Relaxed structures: CaSb2O6

In CaSb2O6, one Sb atom in 16 was replaced by Ge or As. All runs used one cell of 72 atoms, in which the atoms and the lattice relaxed.

Ge substituting for Sb in CaSb2O6 (P-31m), 1 in 16, spin-polarized, relaxed in r2SCAN:
{"group": "P312", "cell": {"a": 10.484, "c": 10.051}, "sites": [["Ca", "2i", "2/3", "1/3", 0.2518], ["Ca", "6l", 0.1658, 0.3323, 0.2513], ["Ge", "1b", 0, 0, 0.5], ["O", "6l", 0.1574, 0.0112, 0.3963], ["O", "6l", 0.1661, 0.5172, 0.3916], ["O", "6l", 0.1667, 0.5171, 0.8913], ["O", "6l", 0.1668, 0.0179, 0.891], ["O", "6l", 0.3499, 0.0174, 0.609], ["O", "6l", 0.3504, 0.0172, 0.1085], ["O", "6l", 0.4793, 0.1484, 0.3917], ["O", "6l", 0.483, 0.1495, 0.8913], ["Sb", "1a", 0, 0, 0], ["Sb", "1c", "1/3", "2/3", 0], ["Sb", "1d", "1/3", "2/3", 0.5], ["Sb", "3j", 0.0003, 0.5001, 0], ["Sb", "3j", 0.3339, 0.1669, 0], ["Sb", "3k", 0.3267, 0.1633, 0.5], ["Sb", "3k", 0.5006, 0.0013, 0.5]]}

Ge substituting for Sb in CaSb2O6 (P-31m), 1 in 16, spin-polarized, relaxed in PBE:
{"group": "P312", "cell": {"a": 10.607, "c": 10.205}, "sites": [["Ca", "2i", "2/3", "1/3", 0.2519], ["Ca", "6l", 0.1657, 0.3322, 0.2516], ["Ge", "1b", 0, 0, 0.5], ["O", "6l", 0.1577, 0.0111, 0.396], ["O", "6l", 0.1661, 0.5171, 0.3913], ["O", "6l", 0.1667, 0.5169, 0.8911], ["O", "6l", 0.1668, 0.0178, 0.8908], ["O", "6l", 0.3497, 0.0172, 0.6094], ["O", "6l", 0.3502, 0.0171, 0.1088], ["O", "6l", 0.4796, 0.1485, 0.3915], ["O", "6l", 0.4832, 0.1496, 0.891], ["Sb", "1a", 0, 0, 0], ["Sb", "1c", "1/3", "2/3", 0], ["Sb", "1d", "1/3", "2/3", 0.5], ["Sb", "3j", 0.0004, 0.5002, 0], ["Sb", "3j", 0.334, 0.167, 0], ["Sb", "3k", 0.3267, 0.1633, 0.5], ["Sb", "3k", 0.5007, 0.0013, 0.5]]}

As substituting for Sb in CaSb2O6 (P-31m), 1 in 16, relaxed in r2SCAN:
{"group": "P312", "cell": {"a": 10.463, "c": 10.074}, "sites": [["As", "1f", "2/3", "1/3", 0.5], ["Ca", "2h", "1/3", "2/3", 0.2512], ["Ca", "6l", 0.3357, 0.1678, 0.7489], ["O", "6l", 0.0162, 0.3505, 0.6087], ["O", "6l", 0.0166, 0.1667, 0.8915], ["O", "6l", 0.017, 0.3505, 0.1086], ["O", "6l", 0.0173, 0.1672, 0.3918], ["O", "6l", 0.1443, 0.4809, 0.3914], ["O", "6l", 0.1499, 0.483, 0.8914], ["O", "6l", 0.5175, 0.1665, 0.8913], ["O", "6l", 0.5265, 0.1806, 0.3964], ["Sb", "1a", 0, 0, 0], ["Sb", "1b", 0, 0, 0.5], ["Sb", "1e", "2/3", "1/3", 0], ["Sb", "3j", 0.0004, 0.5002, 0], ["Sb", "3j", 0.1665, 0.333, 0], ["Sb", "3k", 0.1673, 0.3345, 0.5], ["Sb", "3k", 0.504, 0.0081, 0.5]]}

As substituting for Sb in CaSb2O6 (P-31m), 1 in 16, relaxed in PBE:
{"group": "P312", "cell": {"a": 10.586, "c": 10.229}, "sites": [["As", "1b", 0, 0, 0.5], ["Ca", "2i", "2/3", "1/3", 0.251], ["Ca", "6l", 0.1651, 0.3309, 0.749], ["O", "6l", 0.1531, 0.0127, 0.3961], ["O", "6l", 0.1661, 0.5166, 0.3915], ["O", "6l", 0.1666, 0.5166, 0.8912], ["O", "6l", 0.1668, 0.0176, 0.891], ["O", "6l", 0.3494, 0.0171, 0.609], ["O", "6l", 0.3503, 0.0171, 0.1089], ["O", "6l", 0.4779, 0.1477, 0.3911], ["O", "6l", 0.4832, 0.1497, 0.8911], ["Sb", "1a", 0, 0, 0], ["Sb", "1c", "1/3", "2/3", 0], ["Sb", "1d", "1/3", "2/3", 0.5], ["Sb", "3j", 0.0003, 0.5002, 0], ["Sb", "3j", 0.3337, 0.1668, 0], ["Sb", "3k", 0.3255, 0.1628, 0.5], ["Sb", "3k", 0.5005, 0.0011, 0.5]]}
